Ni5CuGe2 (R-3m)

Ni5CuGe2 was modelled from Ni5CuSn2 (R-3m; itself made from Ni3Sn by substitution) by replacing Sn by Ge.

The geometry is from r2SCAN (our DFT code, 500 eV cutoff) under symmetry constraints. Single-point runs followed with the hybrid HSE06 (our DFT code). Values from PBEsol (our DFT code) and the machine-learned potential PET-OMat-S follow a separate relaxation.

Computing times, on virtual CPUs of a shared AMD EPYC server
Method | k-points | One run
r2SCAN (our DFT code) | 11×11×11 | 2.1 min on 1 CPU
r2SCAN (VASP) | 11×11×11 | not given
PBEsol (our DFT code) | 11×11×11 | 72 s on 1 CPU
HSE06 (our DFT code) | 9×9×9 | 67 s on 12 CPUs
PET-OMat-S | n/a | under 1 s on 1 CPU
One run is the wall time to compute the 8-atom cell from scratch, at fixed geometry with those k-points, plus any analysis of its bands, orbitals and charges, which differs between methods.

A machine-learned potential finds that this structure, once disturbed, distorts and gains at least 27 meV per atom. The properties listed below are for a state with no moment on Ni. HSE06 tends to make a metal's bands too wide and its moments too large, so a GGA is often nearer to measurement. The density of states is a broadened average over interpolated bands, and can be 20% or more from the value at the Fermi level itself.

Formation energy (eV/atom): r2SCAN gives −0.167, PBEsol gives −0.248, PET-OMat-S gives −0.199
Volume per atom (Å³): r2SCAN gives 11.21, PBEsol gives 11.14, PET-OMat-S gives 11.56
Density of states at E_F (states/eV per atom): r2SCAN gives 0.60, HSE06 gives 0.42, PBEsol gives 0.63
Highest phonon at Γ (cm⁻¹): PBEsol gives 260, PET-OMat-S gives 246

It has no band gap in r2SCAN, and the states at the Fermi level are mainly Ni d. It has none in HSE06 either.

At 0 K, PBEsol finds no imaginary vibration at the zone centre, though PET-OMat-S finds it unstable against strain.

The crystal is trigonal (R-3m). Its primitive cell in fractional coordinates:
a, b, c = 3.986, 3.986, 6.913 Å; α, β, γ = 90°, 106.76°, 120°
Ni 0 0.5 0.5
Ni 0.2475 0.1238 0.3713
Ni 0.7525 0.8762 0.6287
Ni 0.2517 0.6258 0.8775
Ni 0.7483 0.3742 0.1225
Cu 0 0 0
Ge 0.5048 0.7524 0.2572
Ge 0.4952 0.2476 0.7428